Computed properties of Sr2Ag2Ga (C2/c)

The starting structure is a calculated one from the Alexandria database (agm005835311).

Structure relaxed by r2SCAN in our DFT code. Also run on that structure: the hybrid HSE06 (our DFT code). Relaxed separately: PBEsol (our DFT code) and the machine-learned potential PET-MAD-S 1.6.

Computing times, on virtual CPUs of a shared AMD EPYC server
Method | k-points | One run
r2SCAN (our DFT code) | 6×6×4 | 91 s on 1 CPU
r2SCAN (VASP) | 6×6×4 | not given
PBEsol (our DFT code) | 6×6×4 | 62 s on 1 CPU
r2SCAN+SOC (our DFT code) | 6×6×4 | 68 s on 4 CPUs
HSE06 (our DFT code) | 6×6×4 | 60 s on 8 CPUs
HISS (our DFT code) | 6×6×4 | 58 s on 8 CPUs
PET-MAD-S 1.6 | n/a | under 1 s on 1 CPU
One run is the wall time to compute the 10-atom cell from scratch, at fixed geometry with those k-points, plus any analysis of its bands, orbitals and charges, which differs between methods.

HSE06 tends to make a metal's bands too wide and its moments too large, so a GGA is often nearer to measurement. The density of states is a broadened average over interpolated bands, and can be 20% or more from the value at the Fermi level itself.

data_Sr2Ag2Ga
_symmetry_space_group_name_H-M 'C2/c'
_symmetry_Int_Tables_number 15
_cell_length_a 10.348
_cell_length_b 6.095
_cell_length_c 8.629
_cell_angle_alpha 90
_cell_angle_beta 102.84
_cell_angle_gamma 90
loop_
_atom_site_label
_atom_site_fract_x
_atom_site_fract_y
_atom_site_fract_z
Ga1 0 0.6487 0.25
Sr1 0.1518 0.1317 0.1528
Ag1 0.1263 0.3739 0.4976

Formation energy (eV/atom): r2SCAN gives −0.334, PBEsol gives −0.324, PET-MAD-S 1.6 gives −0.355
Volume per atom (Å³): r2SCAN gives 26.53, PBEsol gives 25.64, PET-MAD-S 1.6 gives 26.66
Bulk modulus (GPa): PBEsol gives 42, PET-MAD-S 1.6 gives 40
Density of states at E_F (states/eV per atom): r2SCAN gives 0.58, HSE06 gives 0.51, PBEsol gives 0.61
Shear modulus (GPa): PBEsol gives 16, PET-MAD-S 1.6 gives 15
Debye temperature from elasticity (K): PBEsol gives 187, PET-MAD-S 1.6 gives 182
Highest phonon at Γ (cm⁻¹): PBEsol gives 149, PET-MAD-S 1.6 gives 154

It has no band gap in r2SCAN. It has none in HSE06 or HISS either.

At 0 K, PBEsol finds no imaginary vibration at the zone centre.